Na6TiCr2F18 (P321)

The starting structure is that of Na2TiF6 (P321), with the Ti on one of its sites replaced by Cr.

Method
VASP relaxed the atoms and the lattice in PBE+U, with PBE PAW potentials (F, Na_pv, Ti_pv, Cr_pv), a 520 eV cutoff, Gaussian smearing of 0.05 eV, U = 3.7 eV on Cr d and 3×3×5 k-points along the computed cell's own vectors. r2SCAN was run once at that geometry, with no U, from the same starting spins. Its potential for Cr has the 3p shell in the core. The spins are collinear and spin–orbit coupling is left out, so no moment has an orbital part. An atom's moment is the part within a sphere round it, so the atoms' moments needn't add up to the cell's. In a test, such moments on V to Ni lay typically 0.2 to 0.4 μB from measured ordered moments. In a test, a search of spin orders like the one below ended with antiparallel spins for three in four known antiferromagnets, and with parallel ones for seven in eight ferromagnets.

Computing times, on virtual CPUs of a shared Intel Xeon server
Method | k-points | Work | Runs | Total CPU time
PBE+U (VASP) | 3×3×5 | 1 cell of 27 atoms, relaxed | 3 | 1.7 h
r2SCAN (VASP) | 3×3×5 | 1 cell of 27 atoms, fixed geometry | 1 | 80 min
A total includes any relaxation, mostly from another method's geometry, and further runs for band edges, spin states, other properties or references, whose cells and meshes can differ.

The PBE+U formation energy is against the pure elements, each relaxed by the same method but with no U on Cr. It includes the fitted corrections of Wang et al. (2021) that the Materials Project uses: −0.462 eV for each F and −1.999 eV for each Cr. In a test on known compounds, such values lay typically 0.05 eV per atom from measured enthalpies, and over 0.18 in one case of ten. It doesn't show whether the crystal is stable against other compounds.

Results
Property | Method and value
Net spin moment of the 27-atom cell | PBE+U gives 4.00 μB, r2SCAN gives 4.00 μB
Formation energy | PBE+U gives −3.123 eV/atom
Volume | PBE+U gives 14.40 Å³ per atom

In PBE+U the state given has parallel spins, and a gap at the computed k-points. Its spins started with sizes of 0.6 μB on Ti and 4 μB on Cr. The crystal was first relaxed from a start with parallel spins, and one other pattern of signs was then tried at that geometry. The first state is the one given. The other had antiparallel spins that cancel, and lay within 1 meV per atom of Cr of it, above or below. So small a difference leaves the true order open. The relaxation kept the symmetry of the atoms and their starting spins. Any distortions of under 0.02 Å were then averaged out.

Structure
The crystal is trigonal, P321 (No. 150), with a = 9.316 Å, c = 5.174 Å. These and the sites are of the conventional cell, and the computed one has 27 atoms.

Element | Site | Position | Spin moment in PBE+U (μB) | Spin moment in r2SCAN (μB)
F | 6g | 0.4777, 0.2521, 0.2973 | −0.01 | 0.00
F | 6g | 0.1070, 0.1928, 0.2077 | 0.00 | 0.00
F | 6g | 0.1453, 0.5546, 0.2900 | 0.00 | 0.00
Na | 3e | 0, 0.6265, 0 | 0.00 | 0.00
Na | 3f | 0, 0.2946, 1/2 | 0.00 | 0.00
Ti | 1a | 0, 0, 0 | 0.00 | 0.00
Cr | 2d | 1/3, 2/3, 0.4965 | 2.00 | 1.96